Relaxed structures: AuBe

Films of AuBe with (001) faces were cut to different thicknesses. Each has the bulk's composition, and bare surfaces. The in-plane lattice was held at the bulk's, and all atoms relaxed.

The (001) surface of AuBe (P213), 4.7 Å film, relaxed in r2SCAN (VASP):
8
Lattice="4.6873 0 0 0 4.6873 0 0 0 16.2264" pbc="T T F"
Au 1.372 1.512 6.741
Au 3.716 3.176 6.741
Be 3.775 0.779 7.161
Be 1.432 3.908 7.161
Be 0.912 1.565 9.066
Be 3.256 3.123 9.066
Au 3.315 0.832 9.485
Au 0.971 3.855 9.485

The (001) surface of AuBe (P213), 7.0 Å film, relaxed in r2SCAN (VASP):
12
Lattice="4.6873 0 0 0 4.6873 0 0 0 18.5548" pbc="T T F"
Au 3.93 3.144 6.614
Be 1.76 3.998 6.756
Be 3.911 0.76 7.235
Au 1.535 1.593 7.233
Be 3.024 3.007 8.856
Au 0.803 3.946 8.967
Au 3.147 0.741 9.587
Be 0.68 1.68 9.699
Au 3.879 3.094 11.322
Be 1.568 3.928 11.32
Be 4.104 0.689 11.799
Au 1.586 1.544 11.941

The (001) surface of AuBe (P213), 9.3 Å film, relaxed in r2SCAN (VASP):
16
Lattice="4.6873 0 0 0 4.6873 0 0 0 20.8833" pbc="T T F"
Au 3.944 3.12 6.6
Be 1.807 3.994 6.761
Be 3.918 0.753 7.303
Au 1.572 1.588 7.262
Be 3.023 2.999 8.86
Au 0.775 3.942 8.912
Be 0.71 1.632 9.647
Au 3.119 0.721 9.673
Au 3.912 3.065 11.21
Be 1.634 3.976 11.236
Be 4.008 0.655 12.024
Au 1.569 1.598 11.971
Be 3.113 3.097 13.58
Au 0.772 3.931 13.621
Be 0.537 1.651 14.123
Au 3.087 0.777 14.283

The (001) surface of AuBe (P213), 11.6 Å film, relaxed in r2SCAN (VASP):
20
Lattice="4.6873 0 0 0 4.6873 0 0 0 23.2117" pbc="T T F"
Au 3.933 3.14 6.603
Be 1.806 4.017 6.759
Be 3.909 0.789 7.316
Au 1.562 1.612 7.26
Be 2.995 3.016 8.876
Au 0.752 3.972 8.892
Au 3.101 0.738 9.679
Be 0.716 1.653 9.672
Au 3.931 3.083 11.195
Be 1.632 3.977 11.188
Be 3.976 0.71 12.024
Au 1.588 1.605 12.017
Be 3.059 3.034 13.54
Au 0.758 3.949 13.533
Au 3.096 0.715 14.32
Be 0.651 1.671 14.335
Be 1.565 3.898 15.896
Au 3.906 3.076 15.952
Be 4.15 0.671 16.452
Au 1.59 1.547 16.609

The (001) surface of AuBe (P213), 11.6 Å film, relaxed in PBEsol (GPAW):
20
Lattice="4.6783 0 0 0 4.6783 0 0 0 23.2117" pbc="T T F"
Au 3.935 3.128 6.607
Be 1.787 3.997 6.753
Be 3.904 0.782 7.33
Au 1.571 1.608 7.278
Be 2.997 3.019 8.879
Au 0.744 3.97 8.893
Au 3.087 0.734 9.688
Be 0.713 1.65 9.676
Au 3.928 3.073 11.192
Be 1.626 3.967 11.19
Be 3.965 0.711 12.022
Au 1.589 1.606 12.02
Be 3.053 3.029 13.536
Au 0.747 3.945 13.524
Au 3.083 0.708 14.319
Be 0.658 1.659 14.333
Au 3.91 3.07 15.934
Be 1.565 3.896 15.881
Be 4.126 0.681 16.458
Au 1.595 1.551 16.604
